Relaxed structures: Ba3In2O5F2

In Ba3In2O5F2, every Ba atom was replaced by Mg, Eu or Pb. Each began in the structure of Ba3In2O5F2, and the atoms and the lattice relaxed within its symmetry.

Eu3In2O5F2 (I4/mmm), held on the lattice of Ba3In2O5F2, spin-polarized, relaxed in PBEsol:
{"group": "I4/mmm", "cell": {"a": 4.186, "c": 22.542}, "sites": [["Eu", "2b", 0, 0, 0.5], ["Eu", "4e", 0, 0, 0.3238], ["F", "4e", 0, 0, 0.2168], ["In", "4e", 0, 0, 0.0959], ["O", "2a", 0, 0, 0], ["O", "8g", 0, 0.5, 0.1145]]}
